Relaxed structures from a DFT study of P on O's site in Sc2O3 (Ia-3)

They can include metastable forms and reference structures, such as a clean host or a free molecule. Learned potentials proposed many of the starting structures, and made any amorphous part.

A periodic cell (O95PSc64, charge +5), relaxed in r2SCAN:
160
Lattice="-9.8336 -9.8336 0 -9.8336 0 -9.8336 0 -9.8336 -9.8336" pbc="T T T"
O -11.268 -11.117 -18.715
O -13.847 -13.37 -18.386
O -16.05 -15.689 -18.284
Sc -12.675 -14.748 -17.213
Sc -11.997 -9.829 -17.243
Sc -14.769 -12.31 -16.851
Sc -9.855 -7.351 -16.861
O -15.629 -18.281 -16.082
O -16.052 -13.808 -16.144
O -13.492 -10.78 -16.144
O -13.849 -16.126 -16.044
O -10.83 -11.287 -16.021
O -8.491 -8.851 -16.021
O -18.269 -16.023 -15.705
O -13.368 -13.459 -15.691
O -11.182 -8.605 -15.659
Sc -17.002 -17.418 -14.952
Sc -9.781 -9.965 -15.019
Sc -12.332 -16.871 -14.755
Sc -12.402 -11.981 -14.8
Sc -14.762 -14.726 -14.745
Sc -17.24 -12.63 -14.749
O -13.436 -18.378 -13.808
O -16.142 -15.992 -13.815
O -11.243 -13.421 -13.819
O -8.489 -11.114 -13.774
O -13.414 -8.552 -13.842
O -10.809 -16.133 -13.477
O -15.704 -13.334 -13.462
O -13.855 -11.246 -13.481
O -10.679 -6.377 -13.484
O -8.543 -13.88 -13.39
O -18.399 -13.813 -13.366
O -6.383 -8.8 -13.422
O -13.483 -15.682 -13.349
O -11.174 -10.669 -13.23
Sc -9.832 -12.547 -12.707
Sc -14.759 -17.162 -12.631
P -10.205 -9.761 -12.374
Sc -11.973 -14.782 -12.279
Sc -16.856 -14.691 -12.294
Sc -7.578 -9.851 -12.29
Sc -13.001 -9.838 -12.293
Sc -2.835 -9.834 -12.298
Sc -11.97 -4.89 -12.309
Sc -9.858 -17.219 -11.958
Sc -4.917 -12.338 -11.962
Sc -14.801 -12.32 -11.911
Sc -9.816 -7.115 -11.86
O -9.498 -10.818 -11.416
O -11.163 -8.988 -11.387
O -11.16 -18.726 -11.224
O -8.565 -15.694 -11.232
O -13.451 -13.794 -11.218
O -6.342 -10.854 -11.188
O -16.059 -10.761 -11.221
O -8.545 -5.76 -11.195
O -10.723 -13.364 -11.124
O -18.757 -11.231 -11.105
O -13.851 -8.421 -11.112
O -4.032 -8.444 -11.129
O -5.873 -6.28 -11.129
O -10.808 -3.531 -11.114
O -8.475 -8.496 -10.908
O -11.254 -16.038 -10.777
O -6.313 -13.495 -10.778
O -16.158 -13.445 -10.755
O -3.589 -11.124 -10.785
O -11.229 -6.24 -10.778
O -13.413 -11.118 -10.748
Sc -7.405 -16.872 -9.847
Sc -9.848 -14.792 -9.826
Sc -14.747 -14.735 -9.826
Sc -12.295 -12.624 -9.832
Sc -17.245 -11.933 -9.836
Sc -14.821 -9.845 -9.79
Sc -4.914 -9.808 -9.826
Sc -0.03 -9.822 -9.839
Sc -12.397 -7.684 -9.794
Sc -2.479 -7.719 -9.841
Sc -7.355 -6.985 -9.826
Sc -9.86 -4.862 -9.782
Sc -12.329 -2.794 -9.835
Sc -7.21 -12.058 -9.673
Sc -9.781 -9.733 -9.571
O -8.449 -13.47 -8.903
O -11.196 -11.064 -8.909
O -16.179 -8.546 -8.878
O -6.359 -8.549 -8.928
O -13.364 -6.201 -8.91
O -3.541 -6.199 -8.897
O -8.47 -3.617 -8.884
O -10.831 -8.375 -8.581
O -8.914 -6.319 -8.558
O -8.906 -16.153 -8.54
O -13.807 -13.337 -8.549
O -15.727 -11.231 -8.528
O -5.821 -11.228 -8.525
O -8.501 -10.809 -8.531
O -13.489 -8.884 -8.451
O -0.975 -8.433 -8.525
O -11.129 -13.793 -8.448
O -3.67 -8.898 -8.447
O -6.221 -5.845 -8.447
O -11.161 -3.972 -8.435
O -8.589 -0.916 -8.388
Sc -14.76 -7.353 -7.753
Sc -9.864 -12.316 -7.723
Sc -4.936 -7.352 -7.733
Sc -9.859 -2.48 -7.743
Sc -7.728 -14.745 -7.388
Sc -16.861 -9.862 -7.392
Sc -7.031 -9.804 -7.362
Sc -7.74 -4.917 -7.377
Sc -2.813 -4.918 -7.381
Sc -11.997 -9.835 -7.347
Sc -9.863 -7.349 -7.017
Sc -4.932 -2.483 -7.028
O -8.591 -8.909 -6.364
O -13.497 -10.775 -6.308
O -11.163 -5.854 -6.321
O -1.295 -5.878 -6.312
O -6.221 -3.986 -6.31
O -8.909 -13.352 -6.222
O -10.808 -11.233 -6.221
O -5.894 -8.431 -6.23
O -3.974 -6.33 -6.212
O -8.915 -3.514 -6.203
O -6.347 -11.119 -5.88
O -11.267 -8.546 -5.875
O -8.474 -6.21 -5.87
O -3.538 -3.637 -5.863
O -6.346 -1.288 -5.839
Sc -4.991 -9.82 -4.968
Sc -9.865 -4.962 -4.97
Sc -9.835 -14.721 -4.939
Sc -12.308 -11.956 -4.916
Sc -9.864 -9.842 -4.917
Sc -7.414 -7.73 -4.922
Sc -2.465 -7.052 -4.933
Sc -4.913 -4.929 -4.931
Sc -7.361 -2.838 -4.942
Sc -4.914 -0.033 -4.935
O -8.474 -11.122 -3.979
O -6.322 -6.217 -4.003
O -1.416 -3.654 -3.981
O -8.924 -8.438 -3.651
O -5.875 -3.545 -3.631
O -4.03 -1.393 -3.631
O -11.159 -10.783 -3.531
O -6.229 -8.901 -3.537
O -3.603 -5.879 -3.543
Sc -9.855 -12.286 -2.8
Sc -4.966 -7.346 -2.847
Sc -7.756 -9.835 -2.463
Sc -7.026 -4.969 -2.466
O -3.644 -3.992 -1.414
O -5.868 -6.326 -1.299
O -8.473 -8.547 -0.945
Sc -4.935 -4.932 -0.014

A periodic cell (O95PSc64, charge +4, atomic moments summing to 0.7 μB), relaxed in r2SCAN:
160
Lattice="-9.8336 -9.8336 0 -9.8336 0 -9.8336 0 -9.8336 -9.8336" pbc="T T T"
O -11.255 -11.131 -18.746
O -13.834 -13.337 -18.366
O -16.048 -15.665 -18.252
Sc -11.97 -9.898 -17.253
Sc -12.672 -14.735 -17.196
Sc -14.785 -12.267 -16.854
Sc -9.781 -7.321 -16.852
O -8.414 -8.818 -16.165
O -15.583 -18.267 -16.09
O -16.047 -13.778 -16.123
O -10.784 -11.274 -16.112
O -13.471 -10.744 -16.132
O -13.832 -16.102 -16.031
O -18.269 -16.009 -15.663
O -13.356 -13.426 -15.679
Sc -8.88 -10.723 -15.655
O -11.135 -8.651 -15.364
Sc -16.999 -17.444 -14.934
Sc -12.336 -11.932 -14.792
Sc -12.325 -16.841 -14.735
Sc -14.745 -14.693 -14.723
Sc -9.874 -14.723 -14.743
Sc -17.23 -12.603 -14.725
Sc -4.947 -9.851 -14.721
P -10.378 -9.222 -14.079
O -13.447 -18.373 -13.798
O -16.129 -15.992 -13.819
O -11.215 -13.346 -13.769
O -8.371 -11.212 -13.752
O -13.384 -8.511 -13.806
O -10.791 -16.089 -13.451
O -11.115 -10.504 -13.491
O -10.734 -6.305 -13.451
O -15.706 -13.322 -13.443
O -13.767 -11.21 -13.448
O -6.412 -8.828 -13.431
O -13.477 -15.676 -13.329
O -18.404 -13.784 -13.343
O -8.539 -13.85 -13.324
Sc -14.775 -17.172 -12.623
Sc -9.773 -12.369 -12.602
Sc -16.887 -14.719 -12.288
Sc -11.96 -14.731 -12.262
Sc -2.833 -9.813 -12.263
Sc -11.948 -4.874 -12.284
Sc -7.659 -9.948 -12.226
Sc -12.749 -9.779 -12.231
Sc -9.856 -17.183 -11.917
Sc -14.758 -12.286 -11.935
Sc -4.908 -12.298 -11.908
Sc -9.958 -7.32 -11.875
O -11.138 -18.716 -11.157
O -8.558 -15.676 -11.191
O -13.474 -13.795 -11.205
O -16.048 -10.768 -11.218
O -6.202 -10.768 -11.21
O -11.173 -8.915 -11.2
O -8.583 -5.864 -11.249
O -10.773 -13.344 -11.1
O -8.903 -11.243 -11.103
O -13.835 -8.424 -11.117
O -4.004 -8.416 -11.102
O -5.889 -6.286 -11.124
O -10.787 -3.52 -11.113
O -18.746 -11.208 -11.033
O -8.472 -8.539 -10.975
O -16.165 -13.444 -10.758
O -13.36 -11.109 -10.768
O -3.544 -11.113 -10.761
O -11.25 -6.214 -10.774
O -11.251 -16.022 -10.746
O -6.319 -13.449 -10.746
Sc -14.733 -9.833 -9.859
Sc -7.394 -7.029 -9.864
Sc -9.835 -4.939 -9.858
Sc -12.336 -2.818 -9.85
Sc -7.39 -16.823 -9.822
Sc -9.859 -14.737 -9.804
Sc -4.932 -14.729 -9.812
Sc -12.306 -12.632 -9.807
Sc -7.388 -11.951 -9.778
Sc -17.204 -11.948 -9.821
Sc -9.858 -9.84 -9.817
Sc -4.924 -9.816 -9.8
Sc -0.01 -9.796 -9.793
Sc -12.306 -7.731 -9.798
Sc -2.487 -7.707 -9.802
Sc -4.929 -4.914 -9.831
O -16.089 -8.493 -8.962
O -8.461 -13.448 -8.87
O -11.243 -11.105 -8.884
O -6.353 -8.537 -8.908
O -13.349 -6.184 -8.898
O -3.556 -6.2 -8.875
O -8.47 -3.639 -8.907
O -15.675 -11.205 -8.557
O -8.902 -6.316 -8.557
O -8.908 -16.131 -8.509
O -13.834 -13.353 -8.526
O -5.88 -11.207 -8.527
O -10.773 -8.434 -8.536
O -11.165 -4.037 -8.489
O -11.142 -13.802 -8.411
O -8.572 -10.75 -8.43
O -13.463 -8.887 -8.443
O -3.647 -8.896 -8.416
O -0.975 -8.453 -8.407
O -6.238 -5.848 -8.446
O -8.572 -0.937 -8.206
Sc -9.927 -2.578 -7.853
Sc -14.698 -7.316 -7.766
Sc -9.864 -12.268 -7.698
Sc -4.955 -7.367 -7.715
Sc -16.7 -9.742 -7.515
Sc -7.723 -14.695 -7.362
Sc -11.968 -9.819 -7.35
Sc -7.062 -9.805 -7.353
Sc -7.727 -4.912 -7.39
Sc -2.816 -4.924 -7.37
Sc -9.856 -7.351 -7.014
Sc -4.933 -2.481 -7.03
O -13.548 -10.77 -6.293
O -8.577 -8.856 -6.284
O -1.303 -5.932 -6.293
O -11.143 -5.813 -6.288
O -6.195 -4.002 -6.286
O -8.912 -13.33 -6.186
O -10.819 -11.205 -6.183
O -5.886 -8.417 -6.191
O -3.983 -6.323 -6.187
O -8.877 -3.318 -6.17
O -3.531 -3.63 -5.853
O -6.539 -1.261 -5.869
O -6.331 -11.091 -5.838
O -11.263 -8.517 -5.84
O -8.464 -6.128 -5.849
Sc -9.84 -14.705 -4.906
Sc -12.321 -11.931 -4.901
Sc -9.864 -9.806 -4.888
Sc -4.954 -9.809 -4.907
Sc -7.41 -7.697 -4.896
Sc -2.523 -6.953 -4.859
Sc -4.896 -4.942 -4.911
Sc -7.257 -2.971 -4.822
O -6.319 -6.194 -3.96
O -1.414 -3.613 -3.969
O -8.469 -11.093 -3.932
O -8.921 -8.413 -3.595
O -5.795 -3.576 -3.578
O -4.032 -1.376 -3.611
O -11.16 -10.753 -3.498
O -6.229 -8.88 -3.505
O -3.619 -5.845 -3.509
Sc -9.855 -12.258 -2.778
Sc -4.956 -7.36 -2.798
Sc -7.744 -9.81 -2.426
Sc -7.015 -4.944 -2.4
O -3.637 -3.978 -1.385
O -5.862 -6.3 -1.265
O -8.467 -8.526 -0.883

A periodic cell (O47PSc32, charge +5), relaxed in r2SCAN:
80
Lattice="0 0 -9.8336 0 9.8336 0 9.8336 0 0" pbc="T T T"
Sc 7.31 2.081 -9.817
Sc 9.82 4.969 -9.798
Sc 0.038 9.776 -9.822
O 8.453 8.507 -8.954
O 3.53 1.281 -8.919
O 6.307 3.611 -8.909
O 1.416 6.226 -8.925
O 5.854 6.301 -8.565
O 3.996 8.432 -8.56
O 6.192 0.9 -8.475
O 3.649 3.982 -8.472
O 8.839 1.319 -8.407
O 1.013 3.561 -8.41
O 8.554 5.857 -8.417
O 1.293 8.894 -8.415
Sc 4.935 2.453 -7.788
Sc 0.009 7.359 -7.78
Sc 7.625 9.656 -7.552
Sc 2.217 5.057 -7.526
Sc 7.008 4.92 -7.405
Sc 2.845 9.798 -7.405
Sc 9.814 2.47 -7.143
Sc 4.923 7.359 -7.048
O 4.102 1.334 -6.265
O 8.506 3.928 -6.304
O 3.635 5.848 -6.302
O 8.862 8.432 -6.273
O 6.209 8.876 -6.307
O 1.361 0.961 -6.223
O 5.779 3.546 -6.232
O 0.962 6.272 -6.249
O 6.329 6.203 -5.867
O 3.522 8.521 -5.866
O 0.986 3.319 -5.269
O 8.896 1.559 -5.247
Sc 2.776 2.084 -5.031
Sc 7.143 2.85 -4.96
Sc 9.709 5.164 -4.995
Sc 0.124 9.514 -5.049
Sc 4.929 4.974 -4.91
Sc 2.509 7.008 -4.901
Sc 7.333 7.715 -4.901
Sc 4.931 9.753 -4.918
P 0.113 2.352 -4.351
O 6.29 1.273 -4.032
O 3.55 3.646 -4.029
O 8.378 6.185 -3.919
O 1.463 8.569 -3.926
O 3.537 0.966 -3.562
O 9.005 3.386 -3.588
O 1.235 5.861 -3.562
O 3.966 6.304 -3.622
O 5.882 8.433 -3.624
O 8.618 8.892 -3.576
O 6.259 3.96 -3.528
Sc 4.92 2.455 -2.784
Sc 0.007 7.37 -2.739
Sc 2.775 4.921 -2.462
Sc 7.067 9.82 -2.469
Sc 7.687 4.949 -2.372
Sc 2.204 9.745 -2.375
Sc 4.938 7.355 -2.118
Sc 9.812 2.488 -1.756
O 6.21 5.842 -1.408
O 3.657 8.87 -1.408
O 8.558 0.93 -1.318
O 5.871 1.378 -1.321
O 3.97 3.522 -1.319
O 1.284 3.992 -1.305
O 8.897 6.295 -1.265
O 0.972 8.426 -1.255
O 1.417 1.27 -0.995
O 3.533 6.192 -0.956
O 6.329 8.537 -0.96
O 8.431 3.637 -0.864
Sc 2.528 2.808 -0.004
Sc 4.925 4.914 -0.024
Sc 7.35 7.008 -0.013
Sc 2.513 7.708 -0.001
Sc 4.928 9.814 -0.029

A periodic cell (O47PSc32, charge +5), relaxed in HSE06:
80
Lattice="0 0 -9.8336 0 9.8336 0 9.8336 0 0" pbc="T T T"
Sc 4.917 0.031 -9.789
Sc 7.311 2.17 -9.797
Sc 0.025 4.945 -9.777
Sc 2.655 7.629 -9.674
Sc 0.077 0.106 -9.585
O 3.513 1.294 -8.915
O 6.345 3.64 -8.909
O 1.416 6.226 -8.895
O 8.498 8.61 -8.887
O 8.871 1.454 -8.569
O 0.974 3.524 -8.554
O 5.894 6.318 -8.559
O 6.206 0.963 -8.464
O 3.662 3.99 -8.465
O 8.562 5.891 -8.454
O 4.035 8.452 -8.515
O 1.354 8.893 -8.492
Sc 4.953 2.51 -7.755
Sc 0.01 7.335 -7.744
Sc 2.868 0.01 -7.386
Sc 7.673 0.012 -7.385
Sc 2.154 4.932 -7.393
Sc 7.056 4.926 -7.388
Sc 0.015 2.517 -7.027
Sc 4.95 7.346 -7.033
O 4.056 1.394 -6.277
O 8.563 3.961 -6.316
O 3.662 5.866 -6.314
O 6.209 8.889 -6.31
O 1.365 0.979 -6.24
O 5.888 3.537 -6.222
O 0.97 6.325 -6.225
O 8.873 8.399 -6.204
O 8.509 1.24 -5.861
O 1.424 3.642 -5.89
O 6.343 6.215 -5.874
O 3.525 8.558 -5.875
Sc 0.082 9.717 -5.194
Sc 2.694 2.252 -5.132
Sc 0.032 4.908 -4.994
Sc 7.309 7.677 -4.974
Sc 4.915 9.818 -4.988
Sc 7.392 2.782 -4.939
Sc 4.971 4.94 -4.934
Sc 2.51 7.017 -4.949
O 6.222 1.294 -3.998
O 3.59 3.67 -4.012
O 8.468 6.232 -3.987
O 1.366 8.569 -3.951
O 9.009 3.485 -3.657
O 5.835 8.443 -3.652
O 3.476 1.037 -3.615
O 1.336 5.808 -3.574
O 4.004 6.314 -3.631
O 6.271 3.97 -3.547
O 8.53 9.003 -3.4
Sc 0.041 7.122 -2.872
Sc 4.924 2.54 -2.835
Sc 6.711 0.006 -2.468
P 9.508 0.076 -2.546
Sc 2.875 4.935 -2.473
Sc 7.715 4.922 -2.466
Sc 2.293 9.828 -2.466
Sc 4.931 7.314 -2.108
Sc 0.057 2.731 -2.043
O 8.54 0.846 -1.561
O 0.375 8.851 -1.587
O 1.333 4.076 -1.368
O 6.26 5.872 -1.4
O 5.835 1.409 -1.29
O 4.005 3.554 -1.315
O 8.963 6.292 -1.299
O 3.521 8.834 -1.344
O 1.38 1.347 -1.087
O 8.478 3.599 -0.955
O 3.58 6.202 -0.929
O 6.235 8.554 -0.94
Sc 2.513 2.847 -0.008
Sc 4.964 4.924 -0.006
Sc 7.398 7.065 -0.008

A periodic cell (O47PSc32, charge +4, net moment 1 μB), relaxed in HSE06:
80
Lattice="0 0 -9.8336 0 9.8336 0 9.8336 0 0" pbc="T T T"
Sc 4.932 0.027 -9.823
Sc 9.807 0.034 -9.788
Sc 7.34 2.131 -9.759
Sc 9.818 4.926 -9.823
Sc 4.897 4.951 -9.81
Sc 2.469 7.71 -9.771
O 3.541 1.352 -8.966
O 6.291 3.664 -8.873
O 1.354 6.223 -8.878
O 8.417 8.558 -8.907
O 0.933 3.543 -8.523
O 8.495 5.827 -8.461
O 5.829 6.339 -8.514
O 3.976 8.492 -8.537
O 6.196 0.956 -8.427
O 8.865 1.385 -8.395
O 3.598 4.015 -8.429
O 1.244 8.931 -8.194
Sc 4.943 2.537 -7.755
Sc 9.732 7.29 -7.829
Sc 2.94 0.115 -7.497
Sc 7.004 4.935 -7.36
Sc 2.13 4.985 -7.384
Sc 7.679 9.781 -7.41
Sc 0.046 2.552 -7.015
Sc 4.886 7.381 -7.036
O 1.395 1.06 -6.3
O 4.058 1.428 -6.251
O 8.525 3.954 -6.262
O 3.641 5.882 -6.266
O 8.859 8.429 -6.263
O 6.126 8.922 -6.286
O 5.844 3.574 -6.181
O 0.948 6.552 -6.15
O 1.394 3.743 -5.846
O 6.314 6.252 -5.846
O 3.279 8.617 -5.849
Sc 0.916 9.007 -5.774
O 8.465 1.217 -5.514
Sc 2.655 2.261 -5.096
Sc 4.864 0.015 -4.886
Sc 4.953 4.965 -4.886
Sc 9.811 4.995 -4.903
Sc 7.311 7.756 -4.949
Sc 7.283 2.918 -4.841
Sc 2.569 6.914 -4.81
P 9.215 0.657 -4.222
O 6.183 1.349 -3.953
O 3.547 3.693 -3.977
O 8.461 6.352 -3.926
O 1.435 8.503 -3.884
O 3.401 1.036 -3.588
O 8.922 3.608 -3.596
O 4.023 6.3 -3.563
O 5.851 8.497 -3.602
O 8.498 9.198 -3.633
O 6.211 4.02 -3.489
O 1.292 5.859 -3.488
Sc 4.853 2.522 -2.782
Sc 0.067 7.33 -2.739
Sc 6.889 0.093 -2.366
Sc 2.802 4.926 -2.4
Sc 7.711 5.001 -2.425
Sc 2.173 9.751 -2.357
Sc 4.929 7.384 -2.072
Sc 9.687 2.555 -2.012
O 1.245 3.993 -1.371
O 6.197 5.888 -1.359
O 3.63 8.907 -1.366
O 8.48 0.951 -1.284
O 5.808 1.44 -1.263
O 3.943 3.572 -1.272
O 8.893 6.331 -1.264
O 0.943 8.455 -1.185
O 1.332 1.322 -1.096
O 8.408 3.647 -0.913
O 3.509 6.244 -0.902
O 6.287 8.578 -0.926
Sc 2.437 2.847 -0.022
Sc 7.329 7.036 0.001

A periodic cell (O47PSc32, charge +3), relaxed in HSE06:
80
Lattice="0 0 -9.8336 0 9.8336 0 9.8336 0 0" pbc="T T T"
Sc 9.823 0.023 -9.78
Sc 4.902 4.948 -9.818
Sc 9.825 4.938 -9.818
Sc 7.34 7.043 -9.83
Sc 2.467 7.719 -9.801
Sc 7.337 2.121 -9.747
O 3.519 1.325 -8.946
O 6.285 3.655 -8.866
O 1.38 6.215 -8.894
O 8.425 8.554 -8.907
O 3.98 8.466 -8.556
O 0.927 3.535 -8.527
O 5.846 6.326 -8.523
O 6.186 0.944 -8.435
O 8.856 1.379 -8.37
O 3.602 3.999 -8.442
O 8.52 5.838 -8.446
O 1.261 8.923 -8.315
Sc 9.794 7.31 -7.801
Sc 4.927 2.517 -7.745
Sc 2.899 0.043 -7.46
Sc 7.015 4.923 -7.358
Sc 2.124 4.965 -7.384
Sc 7.668 9.764 -7.425
Sc 0.044 2.539 -7.006
Sc 4.895 7.38 -7.037
O 1.412 1.052 -6.325
O 8.525 3.927 -6.253
O 3.644 5.866 -6.294
O 8.811 8.366 -6.29
O 6.147 8.92 -6.294
O 4.042 1.415 -6.247
O 5.857 3.552 -6.175
O 0.947 6.432 -6.184
O 3.425 8.58 -5.864
O 1.397 3.71 -5.843
O 6.314 6.241 -5.847
O 8.61 1.153 -5.524
Sc 0.539 9.315 -5.487
Sc 2.641 2.241 -5.082
Sc 4.866 0 -4.905
Sc 4.947 4.958 -4.898
Sc 9.825 4.995 -4.911
Sc 2.541 6.964 -4.884
Sc 7.309 7.747 -4.945
Sc 7.32 2.88 -4.809
O 6.146 1.343 -3.989
O 3.547 3.69 -3.984
P 9.069 0.876 -3.948
O 8.456 6.355 -3.931
O 1.462 8.512 -3.912
O 3.409 1.032 -3.584
O 8.949 3.675 -3.582
O 4.011 6.322 -3.599
O 5.883 8.504 -3.603
O 8.609 9.145 -3.647
O 6.222 4.007 -3.493
O 1.295 5.882 -3.505
Sc 4.851 2.515 -2.794
Sc 0.06 7.346 -2.755
Sc 6.933 0.122 -2.401
Sc 2.798 4.943 -2.424
Sc 7.718 5.01 -2.434
Sc 2.146 9.771 -2.382
Sc 4.932 7.393 -2.091
Sc 9.665 2.561 -1.993
O 1.246 4.005 -1.374
O 6.199 5.893 -1.369
O 3.622 8.916 -1.39
O 5.818 1.44 -1.28
O 3.942 3.571 -1.283
O 8.898 6.336 -1.269
O 8.48 0.932 -1.205
O 0.937 8.461 -1.225
O 1.328 1.333 -1.093
O 8.396 3.654 -0.9
O 3.52 6.244 -0.926
O 6.293 8.584 -0.937
Sc 4.916 0.024 -0.004
Sc 2.44 2.839 -0.024

A periodic cell (O47PSc32, charge +2, net moment 1 μB), relaxed in HSE06:
80
Lattice="0 0 -9.8336 0 9.8336 0 9.8336 0 0" pbc="T T T"
Sc 7.328 2.085 -9.814
Sc 2.522 2.836 -9.787
Sc 4.922 4.924 -9.827
Sc 0.014 4.998 -9.767
Sc 7.364 7.031 -9.824
Sc 2.473 7.709 -9.82
Sc 9.823 9.78 -9.807
O 3.543 1.293 -8.897
O 6.303 3.619 -8.883
O 1.405 6.223 -8.863
O 8.456 8.521 -8.918
O 8.908 1.392 -8.587
O 3.979 8.436 -8.557
O 6.195 0.926 -8.48
O 0.937 3.527 -8.529
O 5.865 6.295 -8.543
O 3.64 3.984 -8.43
O 8.548 5.863 -8.408
O 1.289 8.888 -8.428
Sc 4.943 2.455 -7.763
Sc 0 7.371 -7.742
Sc 2.137 4.937 -7.378
Sc 7.031 4.911 -7.372
Sc 2.825 9.814 -7.394
Sc 7.652 9.784 -7.434
Sc 9.824 2.429 -7.032
Sc 4.907 7.359 -7.036
O 1.332 0.934 -6.28
O 4.059 1.362 -6.253
O 3.631 5.859 -6.278
O 8.815 8.353 -6.253
O 6.174 8.861 -6.302
O 5.842 3.518 -6.211
O 8.548 3.942 -6.242
O 0.953 6.343 -6.196
O 8.321 1.208 -6.01
O 1.421 3.662 -5.872
O 6.313 6.188 -5.868
O 3.516 8.537 -5.867
Sc 2.688 2.219 -5.077
Sc 9.754 9.676 -5.1
Sc 7.286 2.727 -5.008
Sc 0.038 5.019 -4.986
Sc 4.958 4.951 -4.898
Sc 2.49 7.05 -4.899
Sc 7.329 7.684 -4.91
Sc 4.907 9.785 -4.915
O 6.261 1.262 -3.982
P 0.305 2.08 -3.956
O 3.609 3.659 -3.99
O 8.446 6.131 -3.956
O 1.372 8.654 -3.967
O 3.507 0.989 -3.58
O 9.067 3.284 -3.603
O 3.983 6.315 -3.612
O 5.848 8.431 -3.62
O 8.532 8.858 -3.576
O 6.309 3.933 -3.538
O 1.292 5.888 -3.533
Sc 4.928 2.461 -2.803
Sc 9.83 7.389 -2.795
Sc 2.813 4.92 -2.451
Sc 7.039 9.827 -2.466
Sc 7.693 4.956 -2.392
Sc 2.166 9.79 -2.385
Sc 4.924 7.369 -2.1
Sc 0.012 2.527 -1.616
O 6.212 5.852 -1.396
O 3.63 8.891 -1.405
O 8.535 0.933 -1.349
O 5.847 1.375 -1.306
O 3.99 3.536 -1.292
O 1.317 4.052 -1.282
O 8.887 6.333 -1.273
O 0.964 8.428 -1.282
O 1.432 1.27 -0.914
O 8.396 3.696 -0.863
O 3.539 6.209 -0.935
O 6.306 8.537 -0.945
Sc 4.919 9.825 -0.013

A periodic cell (O47PSc32, charge +1), relaxed in HSE06:
80
Lattice="0 0 -9.8336 0 9.8336 0 9.8336 0 0" pbc="T T T"
Sc 7.319 2.074 -9.796
Sc 2.505 2.834 -9.792
Sc 0.01 4.98 -9.775
Sc 7.365 7.023 -9.826
Sc 9.815 9.772 -9.787
O 3.547 1.294 -8.899
O 6.3 3.615 -8.869
O 1.389 6.23 -8.885
O 8.443 8.514 -8.897
O 8.899 1.388 -8.558
O 0.928 3.524 -8.558
O 3.982 8.426 -8.564
O 6.191 0.916 -8.465
O 5.867 6.288 -8.545
O 3.648 3.982 -8.445
O 8.546 5.858 -8.408
O 1.291 8.866 -8.433
Sc 4.939 2.45 -7.746
Sc 9.831 7.363 -7.722
Sc 7.041 4.901 -7.362
Sc 2.158 4.965 -7.41
Sc 2.828 9.817 -7.393
Sc 7.666 9.791 -7.406
Sc 0.02 2.429 -7.026
Sc 4.92 7.365 -7.036
O 1.328 0.917 -6.356
O 4.053 1.353 -6.254
O 3.651 5.868 -6.288
O 6.18 8.865 -6.294
O 5.868 3.509 -6.198
O 8.572 3.943 -6.243
O 0.958 6.34 -6.189
O 8.823 8.37 -6.238
O 8.35 1.217 -5.972
O 1.494 3.707 -5.988
O 6.324 6.188 -5.869
O 3.521 8.534 -5.868
Sc 2.623 2.27 -5.096
Sc 9.772 9.715 -5.06
Sc 7.343 2.732 -4.965
Sc 0.081 4.942 -4.956
Sc 4.968 4.944 -4.899
Sc 2.49 7.045 -4.904
Sc 7.346 7.684 -4.904
Sc 4.892 9.801 -4.911
O 6.268 1.263 -3.976
O 3.616 3.667 -3.999
O 8.467 6.117 -3.969
O 1.379 8.641 -3.97
P 0.423 2.059 -3.876
O 3.506 0.989 -3.576
O 9.07 3.304 -3.599
O 3.988 6.309 -3.615
O 5.843 8.431 -3.618
O 8.523 8.831 -3.556
O 6.306 3.934 -3.53
O 1.309 5.881 -3.529
Sc 4.917 2.451 -2.816
Sc 9.831 7.378 -2.805
Sc 2.808 4.9 -2.452
Sc 7.038 9.822 -2.46
Sc 7.714 4.933 -2.404
Sc 2.126 9.825 -2.393
Sc 4.917 7.368 -2.102
Sc 9.813 2.487 -1.623
O 6.217 5.848 -1.404
O 3.611 8.899 -1.411
O 8.496 0.902 -1.291
O 5.833 1.374 -1.303
O 3.988 3.529 -1.3
O 1.31 4.047 -1.283
O 8.886 6.328 -1.278
O 0.947 8.432 -1.286
O 1.413 1.262 -0.865
O 8.37 3.691 -0.853
O 3.538 6.204 -0.935
O 6.297 8.53 -0.94
Sc 4.931 4.915 -0.002
Sc 2.462 7.716 0
Sc 4.909 9.825 -0.015
